Relaxed structures: Ag3Au

In Ag3Au, every Ag atom was replaced by Fe, Ni, Cu or Pt. Each began in the structure of Ag3Au, and the atoms and the lattice relaxed within its symmetry.

Cu3Au (Pm-3m), held on the lattice of Ag3Au, relaxed in PBEsol (Quantum ESPRESSO):
{"group": "Pm-3m", "cell": {"a": 4.056}, "sites": [["Au", "1b", 0.5, 0.5, 0.5], ["Cu", "3d", 0, 0, 0.5]]}
